Relaxed structures: Pd6Ge2As

In Pd6Ge2As, one Ge atom in 12 was replaced by Al, Si or Pb. All runs used one cell of 54 atoms, in which the atoms and the lattice relaxed.

Pd6Ge2As (P31m), relaxed in r2SCAN:
{"group": "P31m", "cell": {"a": 6.818, "c": 3.383}, "sites": [["As", "1a", 0, 0, 0.5], ["Ge", "2b", "1/3", "2/3", 0.0003], ["Pd", "3c", 0, 0.2778, 0.9999], ["Pd", "3c", 0, 0.6129, 0.4999]]}

Pd6Ge2As (P31m), relaxed in PBEsol:
{"group": "P31m", "cell": {"a": 6.838, "c": 3.281}, "sites": [["As", "1a", 0, 0, 0.4999], ["Ge", "2b", "1/3", "2/3", 0.0004], ["Pd", "3c", 0, 0.281, 0.9997], ["Pd", "3c", 0, 0.6168, 0.5001]]}

Pd6Ge2As (P31m), relaxed in HSE06:
{"group": "P31m", "cell": {"a": 6.795, "c": 3.37}, "sites": [["As", "1a", 0, 0, 0.4999], ["Ge", "2b", "1/3", "2/3", 0.9998], ["Pd", "3c", 0, 0.3887, 0.5001], ["Pd", "3c", 0, 0.7254, 0.0001]]}

Pd6Ge2As (P31m), relaxed in HISS:
{"group": "P31m", "cell": {"a": 6.748, "c": 3.387}, "sites": [["As", "1a", 0, 0, 0.5005], ["Ge", "2b", "1/3", "2/3", 0], ["Pd", "3c", 0, 0.2717, 0], ["Pd", "3c", 0, 0.6086, 0.4998]]}

Al substituting for Ge in Pd6Ge2As (P31m), 1 in 12, relaxed in r2SCAN:
{"group": "R3", "cell": {"a": 11.733, "c": 20.566}, "sites": [["Al", "3a", 0, 0, 0.3337], ["As", "9b", 0.0002, 0.6682, 0.5833], ["As", "9b", 0.0018, 0.6672, 0.7499], ["Ge", "3a", 0, 0, 0.0003], ["Ge", "3a", 0, 0, 0.1711], ["Ge", "3a", 0, 0, 0.4951], ["Ge", "3a", 0, 0, 0.6665], ["Ge", "3a", 0, 0, 0.8341], ["Ge", "9b", 0.0001, 0.3327, 0.3334], ["Ge", "9b", 0.0003, 0.3336, 0.1667], ["Pd", "9b", 0.0884, 0.5741, 0.0002], ["Pd", "9b", 0.0906, 0.5745, 0.5005], ["Pd", "9b", 0.0911, 0.8503, 0.9994], ["Pd", "9b", 0.0912, 0.5737, 0.3336], ["Pd", "9b", 0.0913, 0.5747, 0.8341], ["Pd", "9b", 0.0916, 0.5751, 0.1652], ["Pd", "9b", 0.2, 0.0725, 0.5825], ["Pd", "9b", 0.2009, 0.0731, 0.7506], ["Pd", "9b", 0.2017, 0.073, 0.0839], ["Pd", "9b", 0.202, 0.0734, 0.2521], ["Pd", "9b", 0.203, 0.4623, 0.5829], ["Pd", "9b", 0.2036, 0.463, 0.0813]]}

Al substituting for Ge in Pd6Ge2As (P31m), 1 in 12, relaxed in PBEsol:
{"group": "R3", "cell": {"a": 11.764, "c": 19.958}, "sites": [["Al", "3a", 0, 0, 0.3335], ["As", "9b", 0.0003, 0.6676, 0.5833], ["As", "9b", 0.0011, 0.6668, 0.7499], ["Ge", "3a", 0, 0, 0.0003], ["Ge", "3a", 0, 0, 0.1705], ["Ge", "3a", 0, 0, 0.496], ["Ge", "3a", 0, 0, 0.6665], ["Ge", "3a", 0, 0, 0.8337], ["Ge", "9b", 0.0002, 0.3334, 0.1667], ["Ge", "9b", 0.0003, 0.3339, 0], ["Pd", "9b", 0.0899, 0.5732, 0], ["Pd", "9b", 0.0921, 0.5737, 0.5003], ["Pd", "9b", 0.0923, 0.5732, 0.3336], ["Pd", "9b", 0.0924, 0.8524, 0.9997], ["Pd", "9b", 0.0925, 0.5739, 0.8341], ["Pd", "9b", 0.0925, 0.574, 0.1656], ["Pd", "9b", 0.2018, 0.0752, 0.5826], ["Pd", "9b", 0.203, 0.0757, 0.7504], ["Pd", "9b", 0.2033, 0.0757, 0.0839], ["Pd", "9b", 0.2044, 0.0761, 0.2514], ["Pd", "9b", 0.2045, 0.4614, 0.0819], ["Pd", "9b", 0.2045, 0.4613, 0.5831]]}

Al substituting for Ge in Pd6Ge2As (P31m), 1 in 12, relaxed in HSE06:
{"group": "R3", "cell": {"a": 11.694, "c": 20.477}, "sites": [["Al", "3a", 0, 0, 0.6668], ["As", "9b", 0.0004, 0.6677, 0.9166], ["As", "9b", 0.0012, 0.6669, 0.0831], ["Ge", "3a", 0, 0, 0.1671], ["Ge", "3a", 0, 0, 0.3337], ["Ge", "3a", 0, 0, 0.5038], ["Ge", "3a", 0, 0, 0.8295], ["Ge", "3a", 0, 0, 0.9999], ["Ge", "9b", 0.0001, 0.3325, 0.6668], ["Ge", "9b", 0.0003, 0.3336, 0.5001], ["Pd", "9b", 0.088, 0.5753, 0.3333], ["Pd", "9b", 0.09, 0.5745, 0.6668], ["Pd", "9b", 0.09, 0.5756, 0.8335], ["Pd", "9b", 0.0903, 0.5758, 0.1674], ["Pd", "9b", 0.0903, 0.5759, 0.4989], ["Pd", "9b", 0.0905, 0.8483, 0.333], ["Pd", "9b", 0.2, 0.0719, 0.9161], ["Pd", "9b", 0.2011, 0.0724, 0.0836], ["Pd", "9b", 0.2012, 0.0722, 0.4172], ["Pd", "9b", 0.2025, 0.0727, 0.5847], ["Pd", "9b", 0.203, 0.4635, 0.4154], ["Pd", "9b", 0.2031, 0.4635, 0.9164]]}

Al substituting for Ge in Pd6Ge2As (P31m), 1 in 12, relaxed in HISS:
{"group": "R3", "cell": {"a": 11.63, "c": 20.521}, "sites": [["Al", "3a", 0, 0, 0.6667], ["As", "9b", 0.0005, 0.6678, 0.9166], ["As", "9b", 0.0013, 0.6669, 0.0831], ["Ge", "3a", 0, 0, 0.167], ["Ge", "3a", 0, 0, 0.3337], ["Ge", "3a", 0, 0, 0.5039], ["Ge", "3a", 0, 0, 0.8297], ["Ge", "3a", 0, 0, 0], ["Ge", "9b", 0, 0.3323, 0.6668], ["Ge", "9b", 0, 0.3331, 0.8335], ["Pd", "9b", 0.0871, 0.5759, 0.3333], ["Pd", "9b", 0.0891, 0.5749, 0.6668], ["Pd", "9b", 0.0893, 0.5763, 0.8334], ["Pd", "9b", 0.0896, 0.5765, 0.1674], ["Pd", "9b", 0.0896, 0.5766, 0.4989], ["Pd", "9b", 0.0898, 0.8469, 0.333], ["Pd", "9b", 0.1991, 0.0705, 0.9161], ["Pd", "9b", 0.2003, 0.0711, 0.0836], ["Pd", "9b", 0.2003, 0.0708, 0.4173], ["Pd", "9b", 0.2021, 0.0714, 0.5846], ["Pd", "9b", 0.2023, 0.464, 0.4155], ["Pd", "9b", 0.2023, 0.0715, 0.2497]]}

Si substituting for Ge in Pd6Ge2As (P31m), 1 in 12, relaxed in r2SCAN:
{"group": "R3", "cell": {"a": 11.781, "c": 20.348}, "sites": [["As", "9b", 0.0003, 0.6685, 0.5835], ["As", "9b", 0.0004, 0.6652, 0.4165], ["Ge", "3a", 0, 0, 0.0001], ["Ge", "3a", 0, 0, 0.1671], ["Ge", "3a", 0, 0, 0.3333], ["Ge", "3a", 0, 0, 0.4981], ["Ge", "3a", 0, 0, 0.8349], ["Ge", "9b", 0, 0.3335, 0.8334], ["Ge", "9b", 0.0001, 0.3336, 0.3334], ["Pd", "9b", 0.0902, 0.5727, 0.0002], ["Pd", "9b", 0.0908, 0.5728, 0.1652], ["Pd", "9b", 0.0915, 0.5737, 0.8337], ["Pd", "9b", 0.0917, 0.5735, 0.501], ["Pd", "9b", 0.0918, 0.855, 0.6666], ["Pd", "9b", 0.0919, 0.8512, 0.9998], ["Pd", "9b", 0.1963, 0.0737, 0.7491], ["Pd", "9b", 0.1965, 0.0738, 0.5837], ["Pd", "9b", 0.203, 0.0749, 0.2506], ["Pd", "9b", 0.2032, 0.4609, 0.5837], ["Pd", "9b", 0.2038, 0.462, 0.75], ["Pd", "9b", 0.2044, 0.4622, 0.0827], ["Si", "3a", 0, 0, 0.6668]]}

Si substituting for Ge in Pd6Ge2As (P31m), 1 in 12, relaxed in PBEsol:
{"group": "R3", "cell": {"a": 11.823, "c": 19.699}, "sites": [["As", "9b", 0.0001, 0.6679, 0.2502], ["As", "9b", 0.0005, 0.6655, 0.0831], ["Ge", "3a", 0, 0, 0.1654], ["Ge", "3a", 0, 0, 0.5011], ["Ge", "3a", 0, 0, 0.6667], ["Ge", "3a", 0, 0, 0.8334], ["Ge", "3a", 0, 0, 0.9999], ["Ge", "9b", 0.0001, 0.333, 0.3333], ["Ge", "9b", 0.0001, 0.3334, 0.8333], ["Pd", "9b", 0.0919, 0.5719, 0.6669], ["Pd", "9b", 0.0923, 0.5721, 0.8322], ["Pd", "9b", 0.0925, 0.8572, 0.3332], ["Pd", "9b", 0.093, 0.5727, 0.5002], ["Pd", "9b", 0.0931, 0.5725, 0.1677], ["Pd", "9b", 0.0934, 0.8538, 0.6666], ["Pd", "9b", 0.1998, 0.0766, 0.4161], ["Pd", "9b", 0.2003, 0.0767, 0.2502], ["Pd", "9b", 0.2046, 0.0776, 0.9171], ["Pd", "9b", 0.2048, 0.4596, 0.2505], ["Pd", "9b", 0.205, 0.4602, 0.4165], ["Pd", "9b", 0.2057, 0.0781, 0.0829], ["Si", "3a", 0, 0, 0.3333]]}

Si substituting for Ge in Pd6Ge2As (P31m), 1 in 12, relaxed in HSE06:
{"group": "R3", "cell": {"a": 11.744, "c": 20.244}, "sites": [["As", "9b", 0.0002, 0.6684, 0.2501], ["As", "9b", 0.0005, 0.6652, 0.0831], ["Ge", "3a", 0, 0, 0], ["Ge", "3a", 0, 0, 0.1651], ["Ge", "3a", 0, 0, 0.5014], ["Ge", "3a", 0, 0, 0.6667], ["Ge", "3a", 0, 0, 0.8336], ["Ge", "9b", 0, 0.333, 0.3334], ["Ge", "9b", 0.0002, 0.3334, 0.8334], ["Pd", "9b", 0.0893, 0.5737, 0.6668], ["Pd", "9b", 0.0899, 0.5739, 0.8321], ["Pd", "9b", 0.0906, 0.5747, 0.5002], ["Pd", "9b", 0.0907, 0.8532, 0.3332], ["Pd", "9b", 0.0908, 0.5744, 0.1677], ["Pd", "9b", 0.0912, 0.8493, 0.6665], ["Pd", "9b", 0.1967, 0.073, 0.416], ["Pd", "9b", 0.1972, 0.0731, 0.2502], ["Pd", "9b", 0.2023, 0.0739, 0.9172], ["Pd", "9b", 0.2029, 0.4613, 0.2505], ["Pd", "9b", 0.2034, 0.4623, 0.4166], ["Pd", "9b", 0.2037, 0.0745, 0.0828], ["Si", "3a", 0, 0, 0.3335]]}

Si substituting for Ge in Pd6Ge2As (P31m), 1 in 12, relaxed in HISS:
{"group": "R3", "cell": {"a": 11.663, "c": 20.355}, "sites": [["As", "9b", 0.0003, 0.665, 0.0831], ["As", "9b", 0.0004, 0.6686, 0.25], ["Ge", "3a", 0, 0, 0.0001], ["Ge", "3a", 0, 0, 0.1649], ["Ge", "3a", 0, 0, 0.5016], ["Ge", "3a", 0, 0, 0.6667], ["Ge", "3a", 0, 0, 0.8338], ["Ge", "9b", 0, 0.333, 0.3335], ["Ge", "9b", 0.0002, 0.3334, 0.8335], ["Pd", "9b", 0.088, 0.5745, 0.6668], ["Pd", "9b", 0.0887, 0.5747, 0.8319], ["Pd", "9b", 0.0894, 0.5755, 0.5003], ["Pd", "9b", 0.0897, 0.5753, 0.1676], ["Pd", "9b", 0.09, 0.851, 0.3332], ["Pd", "9b", 0.0901, 0.8473, 0.6664], ["Pd", "9b", 0.1951, 0.071, 0.416], ["Pd", "9b", 0.1954, 0.0711, 0.2503], ["Pd", "9b", 0.2012, 0.0721, 0.9172], ["Pd", "9b", 0.202, 0.4625, 0.2504], ["Pd", "9b", 0.2027, 0.4637, 0.4167], ["Pd", "9b", 0.2027, 0.0727, 0.0828], ["Si", "3a", 0, 0, 0.3336]]}

Pb substituting for Ge in Pd6Ge2As (P31m), 1 in 12, relaxed in r2SCAN:
{"group": "R3", "cell": {"a": 11.83, "c": 20.507}, "sites": [["As", "9b", 0.0004, 0.6625, 0.5825], ["As", "9b", 0.0054, 0.6685, 0.0839], ["Ge", "3a", 0, 0, 0.0008], ["Ge", "3a", 0, 0, 0.1669], ["Ge", "3a", 0, 0, 0.3331], ["Ge", "3a", 0, 0, 0.5012], ["Ge", "3a", 0, 0, 0.8324], ["Ge", "9b", 0.0009, 0.3338, 0.8337], ["Ge", "9b", 0.0026, 0.3344, 0.0002], ["Pb", "3a", 0, 0, 0.6675], ["Pd", "9b", 0.0747, 0.5682, 0.3332], ["Pd", "9b", 0.0878, 0.8515, 0.3327], ["Pd", "9b", 0.0894, 0.8516, 0.5033], ["Pd", "9b", 0.0905, 0.8508, 0.1667], ["Pd", "9b", 0.0908, 0.8504, 0.8298], ["Pd", "9b", 0.0924, 0.574, 0.6669], ["Pd", "9b", 0.1908, 0.4467, 0.4175], ["Pd", "9b", 0.1922, 0.4491, 0.2501], ["Pd", "9b", 0.1973, 0.0715, 0.9142], ["Pd", "9b", 0.1991, 0.0719, 0.0845], ["Pd", "9b", 0.2007, 0.4595, 0.9156], ["Pd", "9b", 0.2027, 0.4628, 0.0847]]}

Pb substituting for Ge in Pd6Ge2As (P31m), 1 in 12, relaxed in PBEsol:
{"group": "R3", "cell": {"a": 11.889, "c": 19.777}, "sites": [["As", "9b", 0.0037, 0.6702, 0.5824], ["As", "9b", 0.0047, 0.6681, 0.7507], ["Ge", "3a", 0, 0, 0.1664], ["Ge", "3a", 0, 0, 0.4998], ["Ge", "3a", 0, 0, 0.6672], ["Ge", "3a", 0, 0, 0.8337], ["Ge", "3a", 0, 0, 0.9995], ["Ge", "9b", 0.001, 0.3339, 0.5002], ["Ge", "9b", 0.0022, 0.3337, 0.6667], ["Pb", "3a", 0, 0, 0.3339], ["Pd", "9b", 0.0778, 0.5679, 0], ["Pd", "9b", 0.0903, 0.8548, 0.9996], ["Pd", "9b", 0.0916, 0.8548, 0.1697], ["Pd", "9b", 0.0922, 0.854, 0.8333], ["Pd", "9b", 0.0923, 0.8533, 0.497], ["Pd", "9b", 0.0932, 0.8538, 0.6669], ["Pd", "9b", 0.195, 0.4478, 0.0843], ["Pd", "9b", 0.1962, 0.4497, 0.9165], ["Pd", "9b", 0.2003, 0.0748, 0.5812], ["Pd", "9b", 0.2014, 0.0752, 0.751], ["Pd", "9b", 0.2032, 0.4586, 0.5825], ["Pd", "9b", 0.2046, 0.461, 0.7511]]}

Pb substituting for Ge in Pd6Ge2As (P31m), 1 in 12, relaxed in HSE06:
{"group": "R3", "cell": {"a": 11.8, "c": 20.381}, "sites": [["As", "9b", 0.0045, 0.6711, 0.5825], ["As", "9b", 0.0055, 0.6683, 0.7505], ["Ge", "3a", 0, 0, 0.1676], ["Ge", "3a", 0, 0, 0.4995], ["Ge", "3a", 0, 0, 0.6674], ["Ge", "3a", 0, 0, 0.8333], ["Ge", "3a", 0, 0, 0.9996], ["Ge", "9b", 0.001, 0.3339, 0.5003], ["Ge", "9b", 0.0019, 0.3336, 0.6668], ["Pb", "3a", 0, 0, 0.3341], ["Pd", "9b", 0.0754, 0.5705, 0.9999], ["Pd", "9b", 0.0872, 0.8499, 0.9994], ["Pd", "9b", 0.0885, 0.8496, 0.1698], ["Pd", "9b", 0.0895, 0.8491, 0.8332], ["Pd", "9b", 0.0897, 0.8486, 0.4968], ["Pd", "9b", 0.0915, 0.5748, 0.3336], ["Pd", "9b", 0.191, 0.4479, 0.0842], ["Pd", "9b", 0.1921, 0.45, 0.9166], ["Pd", "9b", 0.1978, 0.0709, 0.5813], ["Pd", "9b", 0.1997, 0.0713, 0.751], ["Pd", "9b", 0.2004, 0.4601, 0.5824], ["Pd", "9b", 0.2024, 0.4631, 0.7513]]}

Pb substituting for Ge in Pd6Ge2As (P31m), 1 in 12, relaxed in HISS:
{"group": "R3", "cell": {"a": 11.723, "c": 20.474}, "sites": [["As", "9b", 0, 0.6619, 0.2491], ["As", "9b", 0.0058, 0.6684, 0.7504], ["Ge", "3a", 0, 0, 0.1685], ["Ge", "3a", 0, 0, 0.4994], ["Ge", "3a", 0, 0, 0.6675], ["Ge", "3a", 0, 0, 0.833], ["Ge", "3a", 0, 0, 0.9998], ["Ge", "9b", 0.001, 0.3339, 0.5004], ["Ge", "9b", 0.0019, 0.3336, 0.6668], ["Pb", "3a", 0, 0, 0.3343], ["Pd", "9b", 0.0746, 0.5714, 0.9998], ["Pd", "9b", 0.0858, 0.8477, 0.9993], ["Pd", "9b", 0.0871, 0.8473, 0.1698], ["Pd", "9b", 0.0883, 0.8469, 0.8332], ["Pd", "9b", 0.0886, 0.8466, 0.4967], ["Pd", "9b", 0.0905, 0.5755, 0.3336], ["Pd", "9b", 0.1892, 0.448, 0.0842], ["Pd", "9b", 0.1906, 0.4506, 0.9166], ["Pd", "9b", 0.1968, 0.069, 0.5813], ["Pd", "9b", 0.1989, 0.0694, 0.751], ["Pd", "9b", 0.1992, 0.461, 0.5823], ["Pd", "9b", 0.2013, 0.4644, 0.7513]]}
